RbVOBr2Cl2 (C2)

This crystal was derived from RbVOBr4 (C2) by replacing 50% of the Br by Cl in an ordered pattern.

Method
Our DFT code relaxed the cell in PBEsol, with our DFT code's soft PAW datasets, plane waves to 420 eV, Gaussian smearing of 0.02 eV. A copy was also relaxed with the hybrid HSE06 (our DFT code) and the machine-learned potential PET-OMat-S.

Computing times, on virtual CPUs of a shared AMD EPYC server
Method | k-points | One run
PBEsol (our DFT code) | 6×6×4 | 44 s on 1 CPU
r2SCAN (our DFT code) | 6×6×4 | 45 s on 1 CPU
B1WC (VASP) | 4×4×2 | not given
HSE06 (our DFT code) | 4×4×3 | 1.7 min on 1 CPU
PET-OMat-S | n/a | under 1 s on 1 CPU
One run is the wall time to compute the 7-atom cell from scratch, at fixed geometry with those k-points, plus any analysis of its bands, orbitals and charges, which differs between methods. Semilocal runs correct the energies, forces and stresses of HSE06 (our DFT code) for a coarse k-mesh, and a single run's time leaves them out.

The formation energy's elemental references include the Br2 molecule. The HSE06 k-mesh is coarse, which can put its gap about 0.05 eV off.

Structure
The crystal is monoclinic (C2). Its primitive cell in POSCAR format:
RbVOBr2Cl2
1.0
6.114 -2.3071 0.1991
6.114 2.3071 0.1991
-2.0381 0 6.7673
O V Br Cl Rb
1 1 2 2 1
Direct
0.9383 0.0617 0.5
0.5976 0.4024 0.5
0.6364 0.6568 0.3386
0.3432 0.3636 0.6614
0.6225 0.6352 0.7863
0.3648 0.3775 0.2137
0.998 0.002 0

Properties
Method | Band gap (eV) | Formation energy (eV/atom) | Volume per atom (Å³) | Bulk modulus (GPa)
PBEsol | 0.81 | −1.560 | 27.54 | 7
HSE06 | 2.14 | −1.605 | 33.39 | n/a
PET-OMat-S | n/a | n/a | 33.37 | 5

In PBEsol the gap is indirect; the valence edge is mainly Br p and Cl p; the conduction edge is mainly V d. Local-orbital LDA in the program CP2K has no result, as it relaxes the crystal to another structure. Local-orbital LDA in the program SIESTA has no result, as it relaxes the crystal to another structure.

Stability
At 0 K, PBEsol finds no imaginary vibration at the zone centre, though HSE06 finds almost no stiffness against one strain. Its PBEsol energy of mixing from RbVOBr4 and RbVOCl4 in the C2 structure is +4 meV/atom.